Relaxed structures: ThNi2P2

Films of ThNi2P2 with (100) faces were cut to different thicknesses. Each has the bulk's composition, and bare surfaces. Indices refer to the conventional cell of the ordered crystal (P4/nmm). The in-plane lattice was held at the bulk's, and all atoms relaxed.

The (100) surface of ThNi2P2 (P4/nmm), 4.1 Å film, relaxed in r2SCAN:
10
Lattice="4.1068 0 0 0 8.957 0 0 0 15.0324" pbc="T T F"
P 0 4.483 6.183
P 2.053 7.762 6.49
Ni 2.053 5.424 6.646
Th 2.053 2.459 6.724
Ni 0 8.747 6.828
Ni 2.053 0.21 8.204
Th 0 6.498 8.309
Ni 0 3.533 8.387
P 0 1.195 8.542
P 2.053 4.474 8.85

The (100) surface of ThNi2P2 (P4/nmm), 4.1 Å film, relaxed in PBEsol:
10
Lattice="4.0649 0 0 0 8.9146 0 0 0 15.0324" pbc="T T F"
P 0 4.455 6.211
P 2.032 7.728 6.482
Ni 2.032 5.409 6.641
Th 2.032 2.424 6.731
Ni 0 8.732 6.806
Ni 2.032 0.182 8.227
Th 0 6.491 8.302
Ni 0 3.506 8.392
P 0 1.187 8.551
P 2.032 4.459 8.822

The (100) surface of ThNi2P2 (P4/nmm), 6.1 Å film, relaxed in r2SCAN:
15
Lattice="4.1068 0 0 0 8.957 0 0 0 17.0649" pbc="T T F"
P 0 4.43 6.252
P 2.053 7.833 6.504
Th 2.053 2.279 6.579
Ni 2.053 5.436 6.557
Ni 0 8.879 6.813
Ni 2.053 0.087 8.532
P 0 1.261 8.532
Ni 0 3.577 8.532
P 2.053 4.462 8.532
Th 0 6.638 8.532
Ni 0 8.879 10.251
Th 2.053 2.279 10.486
Ni 2.053 5.436 10.508
P 2.053 7.833 10.561
P 0 4.43 10.813

The (100) surface of ThNi2P2 (P4/nmm), 6.1 Å film, relaxed in PBEsol:
15
Lattice="4.0649 0 0 0 8.9146 0 0 0 17.0649" pbc="T T F"
P 0 4.415 6.295
P 2.032 7.783 6.514
Th 2.032 2.27 6.598
Ni 2.032 5.436 6.564
Ni 0 8.835 6.809
Ni 2.032 0.067 8.532
P 0 1.253 8.532
Ni 0 3.542 8.532
P 2.032 4.443 8.532
Th 0 6.607 8.532
Ni 0 8.835 10.256
Th 2.032 2.27 10.467
Ni 2.032 5.436 10.501
P 2.032 7.783 10.551
P 0 4.415 10.77

The (100) surface of ThNi2P2 (P4/nmm), 8.1 Å film, relaxed in r2SCAN:
20
Lattice="4.1068 0 0 0 8.957 0 0 0 19.0973" pbc="T T F"
P 0 4.398 6.2
Ni 2.053 5.404 6.536
P 2.053 7.891 6.503
Th 2.053 2.259 6.62
Ni 0 8.899 6.806
Th 0 6.643 8.399
Ni 0 3.528 8.451
P 2.053 4.452 8.54
Ni 2.053 0.032 8.59
P 0 1.213 8.594
P 2.053 7.744 10.504
Ni 0 8.925 10.507
P 0 4.505 10.557
Ni 2.053 5.429 10.646
Th 2.053 2.314 10.698
Ni 2.053 0.058 12.291
Th 0 6.698 12.477
P 0 1.066 12.594
Ni 0 3.553 12.561
P 2.053 4.559 12.897

The (100) surface of ThNi2P2 (P4/nmm), 8.1 Å film, relaxed in PBEsol:
20
Lattice="4.0649 0 0 0 8.9146 0 0 0 19.0973" pbc="T T F"
P 0 4.392 6.251
P 2.032 7.835 6.523
Th 2.032 2.251 6.643
Ni 2.032 5.419 6.555
Ni 0 8.857 6.809
Th 0 6.616 8.427
Ni 0 3.498 8.464
P 2.032 4.439 8.547
Ni 2.032 0.027 8.593
P 0 1.209 8.599
P 2.032 7.706 10.499
Ni 0 8.888 10.504
P 0 4.475 10.55
Ni 2.032 5.417 10.634
Th 2.032 2.299 10.67
Ni 2.032 0.058 12.288
Ni 0 3.496 12.542
Th 0 6.664 12.454
P 0 1.079 12.574
P 2.032 4.522 12.846

The (100) surface of ThNi2P2 (P4/nmm), 10.2 Å film, relaxed in r2SCAN:
25
Lattice="4.1068 0 0 0 8.957 0 0 0 21.1297" pbc="T T F"
P 0 4.433 6.187
Ni 2.053 5.432 6.492
P 2.053 7.891 6.504
Th 2.053 2.247 6.595
Ni 0 8.897 6.763
Ni 0 3.525 8.443
Th 0 6.67 8.44
P 2.053 4.484 8.468
Ni 2.053 0.025 8.606
P 0 1.19 8.554
Ni 0 0.014 10.565
Th 2.053 2.267 10.565
P 0 4.483 10.565
Ni 2.053 5.437 10.565
P 2.053 7.779 10.565
Ni 2.053 0.025 12.524
P 0 1.19 12.575
Ni 0 3.525 12.687
P 2.053 4.484 12.662
Th 0 6.67 12.69
Ni 0 8.897 14.367
Th 2.053 2.247 14.534
Ni 2.053 5.432 14.638
P 2.053 7.891 14.626
P 0 4.433 14.943

The (100) surface of ThNi2P2 (P4/nmm), 10.2 Å film, relaxed in PBEsol:
25
Lattice="4.0649 0 0 0 8.9146 0 0 0 21.1297" pbc="T T F"
P 0 4.422 6.251
Ni 2.032 5.441 6.526
P 2.032 7.834 6.532
Th 2.032 2.239 6.633
Ni 0 8.853 6.786
Ni 0 3.491 8.47
P 2.032 4.462 8.489
Th 0 6.636 8.471
Ni 2.032 0.015 8.616
P 0 1.186 8.575
Ni 0 0.006 10.565
Th 2.032 2.261 10.565
P 0 4.459 10.565
Ni 2.032 5.43 10.565
P 2.032 7.737 10.565
Ni 2.032 0.015 12.513
P 0 1.186 12.554
P 2.032 4.462 12.64
Ni 0 3.491 12.66
Th 0 6.636 12.659
Ni 0 8.853 14.344
Th 2.032 2.239 14.496
Ni 2.032 5.441 14.603
P 2.032 7.834 14.598
P 0 4.422 14.879
